Crystal record: MgFeV2O6 (P1)

The starting structure is that of MgMnTi2O6 (R3), with Mn replaced by Fe, and Ti replaced by V.

VASP relaxed the atoms and the lattice in PBE+U, with PBE PAW potentials (O, Mg, V_pv, Fe_pv), a 520 eV cutoff, Gaussian smearing of 0.05 eV, U = 3.25 eV on V d, U = 5.3 eV on Fe d and 6×6×6 k-points along the computed cell's own vectors. r2SCAN was run once at that geometry, with no U, from the same starting spins. The spins are collinear and spin–orbit coupling is left out, so no moment has an orbital part. An atom's moment is the part within a sphere round it, so the atoms' moments needn't add up to the cell's. In a test, such moments on V to Ni lay typically 0.2 to 0.4 μB from measured ordered moments. In a test, a search of spin orders like the one below ended with antiparallel spins for three in four known antiferromagnets, and with parallel ones for seven in eight ferromagnets.

Computing times, on virtual CPUs of a shared Intel Xeon server
Method | k-points | Work | Runs | Total CPU time
PBE+U (VASP) | 6×6×6 | 1 cell of 10 atoms, relaxed | 25 | 4.7 h
r2SCAN (VASP) | 6×6×6 | 1 cell of 10 atoms, fixed geometry | 1 | 70 min
A total includes any relaxation, mostly from another method's geometry, and further runs for band edges, spin states, other properties or references, whose cells and meshes can differ.

The PBE+U formation energy is against the pure elements, each relaxed by the same method but with no U on V or Fe. It includes the fitted corrections of Wang et al. (2021) that the Materials Project uses: −0.687 eV for each O, −1.700 eV for each V and −2.256 eV for each Fe. In a test on known compounds, such values lay typically 0.05 eV per atom from measured enthalpies, and over 0.18 in one case of ten. It doesn't show whether the crystal is stable against other compounds.

The crystal is triclinic, P1 (No. 1), with a = 5.068 Å, b = 5.103 Å, c = 5.487 Å, α = 117.4°, β = 90.6°, γ = 119.3°. These and the sites are of the conventional cell, and the computed one has 10 atoms.

Element | Site | Position | Spin moment in PBE+U (μB) | Spin moment in r2SCAN (μB)
O | 1a | 0.9635, 0.5258, 0.7520 | 0.08 | 0.08
O | 1a | 0.2309, 0.1864, 0.7454 | 0.06 | 0.08
O | 1a | 0.5832, 0.8015, 0.7490 | 0.08 | 0.10
O | 1a | 0.0612, 0.5179, 0.2676 | 0.12 | 0.14
O | 1a | 0.7507, 0.8092, 0.2591 | 0.10 | 0.11
O | 1a | 0.4540, 0.2010, 0.2595 | 0.11 | 0.13
Mg | 1a | 0.6471, 0.2943, 0.9331 | 0.00 | 0.00
V | 1a | 0.1552, 0.3028, 0.4529 | −1.79 | −1.58
V | 1a | 0.8468, 0.7066, 0.5516 | −0.97 | −1.01
Fe | 1a | 0.3540, 0.7180, 0.0759 | 4.23 | 3.99

Net spin moment of the 10-atom cell: PBE+U gives 2.00 μB, r2SCAN gives 2.00 μB
Formation energy: PBE+U gives −2.422 eV/atom
Volume: PBE+U gives 10.46 Å³ per atom

In PBE+U the state given has antiparallel spins that don't cancel, and a gap at the computed k-points. Its spins started with sizes of 3 μB on V and 5 μB on Fe. The crystal was first relaxed from a start with parallel spins, and two other patterns of signs were then tried at that geometry. The lower lay 252 meV per atom of Fe or V below the first state, so it was relaxed in its turn and was taken further. The first had parallel spins, with a net moment of 8.00 μB for this cell. An order that wasn't tried may lie lower. While the symmetry was kept, the lowest of these states had partly filled d levels and no gap. So it was relaxed again with no symmetry, which lets the d orbitals fill otherwise. That lowered it by 34 meV per atom, and gave the structure and values here. The orders weren't compared again. Any distortions of under 0.02 Å were then averaged out. The crystal started in the space group R3 and ended in P1. That change may belong to this one state at 0 K, and need not be seen in a sample.